Relaxed structures: CdHg2Se2Te

Films of CdHg2Se2Te with (110) faces were cut to different thicknesses. Each has the bulk's composition, and bare surfaces. Indices refer to the conventional cell of the ordered crystal (Cmc21). The in-plane lattice was held at the bulk's, and all atoms relaxed.

The (110) surface of CdHg2Se2Te (Cmc21), 6.6 Å film, relaxed in r2SCAN:
12
Lattice="7.703 0.0001 0 -0.0001 7.3017 0 0 0 17.4125" pbc="T T F"
Te 2.379 4.676 6.17
Se 5.28 0.999 6.439
Hg 4.732 3.489 6.975
Cd 2.97 7.259 7.015
Se 1.288 1.055 8.718
Hg 1.364 3.859 8.656
Se 6.393 4.706 8.694
Hg 6.317 0.208 8.757
Cd 4.711 3.608 10.397
Hg 2.949 7.14 10.438
Se 2.401 4.65 10.973
Te 5.302 1.025 11.242

The (110) surface of CdHg2Se2Te (Cmc21), 6.6 Å film, relaxed in PBEsol:
12
Lattice="7.6392 0.0001 0 -0.0001 7.2339 0 0 0 17.4125" pbc="T T F"
Te 2.362 4.64 6.209
Se 5.23 0.995 6.445
Hg 4.702 3.465 7.001
Cd 2.943 7.202 7.047
Hg 6.248 0.174 8.739
Se 1.247 1.046 8.724
Hg 1.369 3.791 8.673
Se 6.37 4.663 8.688
Cd 4.674 3.585 10.365
Hg 2.916 7.082 10.412
Se 2.387 4.612 10.968
Te 5.255 1.024 11.203

The (110) surface of CdHg2Se2Te (Cmc21), 13.2 Å film, relaxed in r2SCAN:
24
Lattice="7.703 0.0001 0 -0.0001 7.3017 0 0 0 24.0235" pbc="T T F"
Te 2.428 4.665 6.188
Se 5.176 0.983 6.313
Hg 4.75 3.444 7.036
Cd 2.958 7.221 7.142
Hg 6.381 0.059 8.463
Hg 1.286 3.7 8.534
Se 6.421 4.655 8.682
Se 1.223 0.996 8.771
Te 5.122 1.042 10.844
Cd 5.046 3.89 10.841
Se 2.497 4.661 10.803
Hg 2.475 0.056 11.019
Hg 1.344 3.707 13.004
Cd 6.476 0.239 13.183
Se 1.322 1.01 13.22
Te 6.399 4.693 13.18
Se 5.101 1.004 15.342
Se 2.596 4.647 15.252
Hg 2.532 0.049 15.49
Hg 5.14 3.709 15.56
Cd 0.86 3.57 16.881
Hg 6.771 7.095 16.988
Se 6.346 4.633 17.711
Te 1.39 1.015 17.836

The (110) surface of CdHg2Se2Te (Cmc21), 13.2 Å film, relaxed in PBEsol:
24
Lattice="7.6392 0.0001 0 -0.0002 7.2339 0 0 0 24.0235" pbc="T T F"
Te 2.405 4.627 6.252
Se 5.137 0.974 6.359
Hg 4.712 3.415 7.084
Cd 2.936 7.161 7.19
Hg 6.314 0.052 8.506
Hg 1.286 3.67 8.593
Se 6.378 4.61 8.711
Se 1.198 0.99 8.796
Cd 5.002 3.849 10.842
Se 2.474 4.612 10.833
Te 5.082 1.029 10.862
Hg 2.454 0.052 10.995
Hg 1.333 3.669 13.029
Cd 6.424 0.232 13.182
Se 1.313 0.995 13.191
Te 6.344 4.646 13.161
Se 2.589 4.607 15.227
Se 5.048 0.994 15.313
Hg 2.501 0.053 15.43
Hg 5.113 3.669 15.518
Cd 0.851 3.544 16.834
Hg 6.715 7.033 16.94
Se 6.289 4.592 17.665
Te 1.382 1.01 17.772

The (110) surface of CdHg2Se2Te (Cmc21), 19.8 Å film, relaxed in r2SCAN:
36
Lattice="7.703 0.0001 0 -0.0001 7.3017 0 0 0 30.6345" pbc="T T F"
Te 2.412 4.641 6.153
Se 5.186 0.962 6.302
Hg 4.733 3.425 6.999
Cd 2.955 7.201 7.081
Hg 6.347 0.046 8.486
Hg 1.289 3.709 8.526
Se 6.41 4.638 8.644
Se 1.208 0.99 8.688
Cd 5.036 3.872 10.795
Se 2.488 4.641 10.79
Hg 2.467 0.042 10.892
Te 5.12 1.024 10.867
Hg 1.335 3.681 13.013
Se 1.301 0.992 13.104
Te 6.399 4.681 13.131
Cd 6.468 0.216 13.235
Hg 2.617 0.009 15.242
Se 2.546 4.629 15.245
Se 5.114 0.978 15.39
Hg 5.042 3.661 15.393
Cd 1.191 3.866 17.4
Te 1.26 1.03 17.503
Se 6.358 4.643 17.531
Hg 6.324 0.031 17.622
Hg 5.193 3.694 19.743
Cd 2.623 0.221 19.84
Se 5.172 0.99 19.845
Te 2.539 4.675 19.767
Se 6.452 4.641 21.946
Se 1.25 0.988 21.991
Hg 6.37 0.059 22.109
Hg 1.312 3.698 22.149
Cd 4.704 3.551 23.554
Hg 2.926 7.076 23.636
Se 2.473 4.614 24.333
Te 5.248 0.991 24.482

The (110) surface of CdHg2Se2Te (Cmc21), 19.8 Å film, relaxed in PBEsol:
36
Lattice="7.6392 0.0001 0 -0.0002 7.2339 0 0 0 30.6345" pbc="T T F"
Te 2.391 4.605 6.248
Se 5.145 0.956 6.377
Hg 4.698 3.399 7.081
Cd 2.932 7.143 7.165
Hg 6.286 0.038 8.549
Hg 1.288 3.671 8.61
Se 6.369 4.594 8.707
Se 1.184 0.982 8.753
Cd 4.993 3.832 10.831
Se 2.467 4.596 10.845
Hg 2.446 0.041 10.921
Te 5.077 1.012 10.907
Se 1.292 0.979 13.121
Hg 1.326 3.645 13.053
Te 6.346 4.634 13.145
Cd 6.415 0.208 13.248
Hg 2.589 0.014 15.242
Se 2.528 4.587 15.253
Se 5.068 0.97 15.382
Hg 5.007 3.631 15.392
Cd 1.181 3.826 17.386
Te 1.25 1.017 17.489
Se 6.304 4.596 17.514
Hg 6.27 0.029 17.582
Hg 5.15 3.658 19.713
Te 2.519 4.63 19.728
Cd 2.603 0.216 19.804
Se 5.129 0.98 19.79
Se 1.226 0.978 21.928
Se 6.412 4.6 21.881
Hg 6.308 0.055 22.025
Hg 1.31 3.656 22.086
Cd 4.664 3.527 23.469
Hg 2.898 7.017 23.554
Se 2.451 4.574 24.258
Te 5.205 0.989 24.386
